Computed properties of Nb2MoIr (P4/mmm)

This crystal was built from Nb2MoCo (P4/mmm) by replacing Co by Ru, then replacing Ru by Ir.

How was it computed?
VASP relaxed the cell in r2SCAN, with PBE PAW potentials (Nb_sv, Mo_sv, Ir), a 500 eV cutoff, Gaussian smearing of 0.1 eV. That geometry also served for RPA@r2SCAN (VASP). A copy was also relaxed with PBEsol (VASP) and the machine-learned potential PET-MAD-S 1.6.

Computing times, on virtual CPUs of a shared Intel Xeon server
Method | k-points | One run
r2SCAN (VASP) | 12×12×6 | not given
r2SCAN (GPAW) | 12×12×6 | 2.6 min on 4 CPUs
PBEsol (VASP) | 12×12×6 | not given
LAK (VASP) | 12×12×6 | not given
OFR2 (VASP) | 12×12×6 | not given
RPA@r2SCAN (VASP) | n/a | not given
PET-MAD-S 1.6 | n/a | under 1 s on 1 CPU
One run is the wall time to compute the 4-atom cell from scratch, at fixed geometry with those k-points, plus any analysis of its bands, orbitals and charges, which differs between methods. The RPA's time for a cell covers about twenty starts of its program, on the primitive cell and several k-meshes, which count as one run.

A machine-learned potential finds that this structure, once disturbed, distorts and gains at least 9 meV per atom. The RPA's numerical error is about 5 meV per atom in a crystal with a clear gap and 15 in one without, or at times three times that, so it doesn't resolve smaller differences. The Fermi velocity is from interpolated bands, which at times puts it 10 to 20% too low. The density of states is a broadened average over interpolated bands, and can be 20% or more from the value at the Fermi level itself.

Where are the atoms?
{"space_group": "P4/mmm (No. 123)", "abc_angstrom": [3.231, 3.231, 6.3], "angles": [90, 90, 90], "sites": [["Ir", "1d", 0.5, 0.5, 0.5], ["Nb", "2g", 0, 0, 0.2453], ["Mo", "1c", 0.5, 0.5, 0]]}

What is known of its stability?
At 0 K, PBEsol finds no imaginary vibration at the zone centre.

What does the calculation predict?
Property | r2SCAN | PBEsol | RPA@r2SCAN | PET-MAD-S 1.6
Formation energy (eV/atom) | −0.340 | −0.287 | −0.304 | −0.348
Volume per atom (Å³) | 16.45 | 16.09 | n/a | 16.46
Bulk modulus (GPa) | n/a | n/a | n/a | 188
Density of states at E_F (states/eV per atom) | 0.71 | 0.73 | n/a | n/a
Highest phonon at Γ (cm⁻¹) | n/a | 233 | n/a | 235
Mean Fermi velocity (10⁵ m/s) | 4.3 | 4.1 | n/a | n/a

It has no band gap in r2SCAN, and the states at the Fermi level are mainly Nb d and Ir d.